Relaxed structures: NaCuCl2

In NaCuCl2, every Cu atom was replaced by Ag or Au. Each began in the structure of NaCuCl2, and the atoms and the lattice relaxed within its symmetry.

NaCuCl2 (P3m1), relaxed in PBE (GPAW):
{"group": "P3m1", "cell": {"a": 4.056, "c": 6.838}, "sites": [["Cl", "1a", 0, 0, 0.4661], ["Cl", "1b", "1/3", "2/3", 0.028], ["Cu", "1a", 0, 0, 0.1226], ["Na", "1b", "1/3", "2/3", 0.6333]]}
